Relaxed structures: KNbO3

In KNbO3, every K atom was replaced by Li, Na, Rb or Cs. Each began in the structure of KNbO3, and the atoms and the lattice relaxed within its symmetry.

LiNbO3 (Amm2), unstable to distortion according to a learned potential, relaxed in r2SCAN (VASP):
{"group": "Amm2", "cell": {"a": 3.856, "b": 5.497, "c": 5.847}, "sites": [["Li", "2a", 0, 0, 0.9864], ["Nb", "2b", 0.5, 0, 0.5995], ["O", "2a", 0, 0, 0.6606], ["O", "4e", 0.5, 0.2382, 0.9026]]}

LiNbO3 (Amm2), unstable to distortion according to a learned potential, relaxed in LDA (SIESTA):
{"group": "Amm2", "cell": {"a": 3.848, "b": 5.452, "c": 5.733}, "sites": [["Li", "2a", 0, 0, 0.9924], ["Nb", "2b", 0.5, 0, 0.6028], ["O", "2a", 0, 0, 0.6588], ["O", "4e", 0.5, 0.2361, 0.8988]]}

NaNbO3 (Amm2), unstable to distortion according to a learned potential, relaxed in LDA (SIESTA):
{"group": "Amm2", "cell": {"a": 3.898, "b": 5.554, "c": 5.596}, "sites": [["Na", "2a", 0, 0, 0.0744], ["Nb", "2b", 0.5, 0, 0.5963], ["O", "2a", 0, 0, 0.6325], ["O", "4e", 0.5, 0.2452, 0.8742]]}

RbNbO3 (Amm2), relaxed in r2SCAN (VASP):
{"group": "Amm2", "cell": {"a": 3.985, "b": 5.861, "c": 5.901}, "sites": [["Nb", "2b", 0.5, 0, 0.579], ["O", "2a", 0, 0, 0.6236], ["O", "4e", 0.5, 0.2398, 0.3742], ["Rb", "2a", 0, 0, 0.1007]]}

RbNbO3 (Amm2), relaxed in LDA (SIESTA):
{"group": "Amm2", "cell": {"a": 3.982, "b": 5.695, "c": 5.706}, "sites": [["Nb", "2b", 0.5, 0, 0.5913], ["O", "2a", 0, 0, 0.6186], ["O", "4e", 0.5, 0.2476, 0.3684], ["Rb", "2a", 0, 0, 0.1051]]}

CsNbO3 (Amm2), unstable to distortion according to a learned potential, relaxed in r2SCAN (VASP) (doubtful):
{"group": "Amm2", "cell": {"a": 3.691, "b": 6.918, "c": 7.049}, "sites": [["Cs", "2a", 0, 0, 0.0778], ["Nb", "2b", 0.5, 0, 0.5479], ["O", "2a", 0, 0, 0.6482], ["O", "4e", 0.5, 0.2014, 0.3889]]}

CsNbO3 (Amm2), unstable to distortion according to a learned potential, relaxed in PBEsol (VASP):
{"group": "Amm2", "cell": {"a": 3.729, "b": 6.684, "c": 6.823}, "sites": [["Cs", "2a", 0, 0, 0.0817], ["Nb", "2b", 0.5, 0, 0.5519], ["O", "2a", 0, 0, 0.6462], ["O", "4e", 0.5, 0.208, 0.386]]}

RbNbO3 (Amm2), held on the lattice of KNbO3, relaxed in r2SCAN (VASP):
{"group": "Amm2", "cell": {"a": 3.966, "b": 5.714, "c": 5.742}, "sites": [["Nb", "2b", 0.5, 0, 0.3691], ["O", "2a", 0, 0, 0.4032], ["O", "4e", 0.5, 0.2457, 0.1527], ["Rb", "2a", 0, 0, 0.887]]}

RbNbO3 (Amm2), held on the lattice of KNbO3, relaxed in LDA (SIESTA):
{"group": "Amm2", "cell": {"a": 3.95, "b": 5.617, "c": 5.624}, "sites": [["Nb", "2b", 0.5, 0, 0.3791], ["O", "2a", 0, 0, 0.3994], ["O", "4e", 0.5, 0.2499, 0.1482], ["Rb", "2a", 0, 0, 0.8898]]}
